Relaxed structures: Li2ThN2

Hydrostatic pressure was applied to Li2ThN2. The atoms and the lattice relaxed at each pressure.

Li2ThN2 (P-3), relaxed in r2SCAN:
{"group": "P-3", "cell": {"a": 6.408, "c": 5.5}, "sites": [["Li", "6g", 0.0554, 0.6889, 0.4112], ["N", "6g", 0.0118, 0.342, 0.228], ["Th", "1a", 0, 0, 0], ["Th", "2d", "1/3", "2/3", 0.9724]]}

Li2ThN2 (P-3), relaxed in PBEsol:
{"group": "P-3", "cell": {"a": 6.369, "c": 5.457}, "sites": [["Li", "6g", 0.0515, 0.6874, 0.409], ["N", "6g", 0.0112, 0.3414, 0.2264], ["Th", "1a", 0, 0, 0], ["Th", "2d", "1/3", "2/3", 0.9738]]}

Li2ThN2 (P-3), relaxed in r2SCAN+rVV10:
{"group": "P-3", "cell": {"a": 6.393, "c": 5.485}, "sites": [["Li", "6g", 0.0536, 0.6882, 0.4108], ["N", "6g", 0.0116, 0.3418, 0.2285], ["Th", "1a", 0, 0, 0], ["Th", "2d", "1/3", "2/3", 0.9728]]}

Li2ThN2 (P-3), at 3 GPa, relaxed in r2SCAN:
{"group": "P-3", "cell": {"a": 6.363, "c": 5.442}, "sites": [["Li", "6g", 0.0522, 0.6875, 0.4102], ["N", "6g", 0.0118, 0.3419, 0.2298], ["Th", "1a", 0, 0, 0], ["Th", "2d", "1/3", "2/3", 0.9725]]}

Li2ThN2 (P-3), at 3 GPa, relaxed in PBEsol:
{"group": "P-3", "cell": {"a": 6.326, "c": 5.398}, "sites": [["Li", "6g", 0.0484, 0.686, 0.4081], ["N", "6g", 0.0113, 0.3413, 0.2283], ["Th", "1a", 0, 0, 0], ["Th", "2d", "1/3", "2/3", 0.9739]]}

Li2ThN2 (P-3), at 3 GPa, relaxed in r2SCAN+rVV10:
{"group": "P-3", "cell": {"a": 6.349, "c": 5.428}, "sites": [["Li", "6g", 0.0505, 0.6868, 0.4098], ["N", "6g", 0.0116, 0.3416, 0.2303], ["Th", "1a", 0, 0, 0], ["Th", "2d", "1/3", "2/3", 0.9729]]}

Li2ThN2 (P-3), at 6 GPa, relaxed in r2SCAN:
{"group": "P-3", "cell": {"a": 6.323, "c": 5.39}, "sites": [["Li", "6g", 0.0494, 0.6862, 0.4092], ["N", "6g", 0.0118, 0.3417, 0.2314], ["Th", "1a", 0, 0, 0], ["Th", "2d", "1/3", "2/3", 0.9726]]}

Li2ThN2 (P-3), at 6 GPa, relaxed in PBEsol:
{"group": "P-3", "cell": {"a": 6.287, "c": 5.344}, "sites": [["Li", "6g", 0.0454, 0.6847, 0.4072], ["N", "6g", 0.0113, 0.3411, 0.2299], ["Th", "1a", 0, 0, 0], ["Th", "2d", "1/3", "2/3", 0.9741]]}

Li2ThN2 (P-3), at 6 GPa, relaxed in r2SCAN+rVV10:
{"group": "P-3", "cell": {"a": 6.309, "c": 5.376}, "sites": [["Li", "6g", 0.0476, 0.6856, 0.4087], ["N", "6g", 0.0117, 0.3415, 0.2318], ["Th", "1a", 0, 0, 0], ["Th", "2d", "1/3", "2/3", 0.9731]]}

Li2ThN2 (P-3), at 9 GPa, relaxed in r2SCAN:
{"group": "P-3", "cell": {"a": 6.286, "c": 5.342}, "sites": [["Li", "6g", 0.0467, 0.685, 0.4082], ["N", "6g", 0.0119, 0.3416, 0.2328], ["Th", "1a", 0, 0, 0], ["Th", "2d", "1/3", "2/3", 0.9727]]}

Li2ThN2 (P-3), at 9 GPa, relaxed in PBEsol:
{"group": "P-3", "cell": {"a": 6.25, "c": 5.296}, "sites": [["Li", "6g", 0.0424, 0.6835, 0.4061], ["N", "6g", 0.0113, 0.3409, 0.2314], ["Th", "1a", 0, 0, 0], ["Th", "2d", "1/3", "2/3", 0.9744]]}

Li2ThN2 (P-3), at 9 GPa, relaxed in r2SCAN+rVV10:
{"group": "P-3", "cell": {"a": 6.272, "c": 5.33}, "sites": [["Li", "6g", 0.0448, 0.6844, 0.4077], ["N", "6g", 0.0117, 0.3413, 0.2333], ["Th", "1a", 0, 0, 0], ["Th", "2d", "1/3", "2/3", 0.9733]]}
